Relaxed structures: MgTaRu2

One point defect at a time was put into MgTaRu2: Mg-on-Ru antisite; Mg-on-Ta antisite. The perfect cell has 32 atoms. Its lattice was held, and the atoms relaxed.

A neutral Mg-on-Ru antisite in MgTaRu2 (Fm-3m), 32-atom cell, relaxed in r2SCAN (VASP):
{"group": "F-43m", "cell": {"a": 12.449}, "sites": [["Mg", "4a", 0, 0, 0], ["Mg", "16e", 0.1233, 0.1233, 0.6233], ["Mg", "16e", 0.1268, 0.1268, 0.1268], ["Ru", "4b", 0, 0, 0.5], ["Ru", "4c", 0.25, 0.25, 0.25], ["Ru", "4d", 0.25, 0.25, 0.75], ["Ru", "24f", 0, 0, 0.2474], ["Ru", "24g", 0.0001, 0.25, 0.25], ["Ta", "16e", 0.1252, 0.1252, 0.3748], ["Ta", "16e", 0.13, 0.13, 0.87]]}

A neutral Mg-on-Ru antisite in MgTaRu2 (Fm-3m), 32-atom cell, relaxed in PBEsol (VASP):
{"group": "F-43m", "cell": {"a": 12.388}, "sites": [["Mg", "4a", 0, 0, 0], ["Mg", "16e", 0.1234, 0.1234, 0.6234], ["Mg", "16e", 0.1266, 0.1266, 0.1266], ["Ru", "4b", 0, 0, 0.5], ["Ru", "4c", 0.25, 0.25, 0.25], ["Ru", "4d", 0.25, 0.25, 0.75], ["Ru", "24f", 0, 0, 0.2475], ["Ru", "24g", 0.0001, 0.25, 0.25], ["Ta", "16e", 0.1251, 0.1251, 0.3749], ["Ta", "16e", 0.1299, 0.1299, 0.8701]]}

A neutral Mg-on-Ta antisite in MgTaRu2 (Fm-3m), 32-atom cell, relaxed in r2SCAN (VASP):
{"group": "Fm-3m", "cell": {"a": 12.449}, "sites": [["Mg", "4b", 0, 0, 0.5], ["Mg", "8c", 0.25, 0.25, 0.25], ["Mg", "24e", 0, 0, 0.252], ["Ru", "32f", 0.1245, 0.1245, 0.1245], ["Ru", "32f", 0.1265, 0.1265, 0.3735], ["Ta", "4a", 0, 0, 0], ["Ta", "24d", 0, 0.25, 0.25]]}

A neutral Mg-on-Ta antisite in MgTaRu2 (Fm-3m), 32-atom cell, relaxed in PBEsol (VASP):
{"group": "Fm-3m", "cell": {"a": 12.388}, "sites": [["Mg", "4b", 0, 0, 0.5], ["Mg", "8c", 0.25, 0.25, 0.25], ["Mg", "24e", 0, 0, 0.2522], ["Ru", "32f", 0.1245, 0.1245, 0.1245], ["Ru", "32f", 0.1267, 0.1267, 0.3733], ["Ta", "4a", 0, 0, 0], ["Ta", "24d", 0, 0.25, 0.25]]}
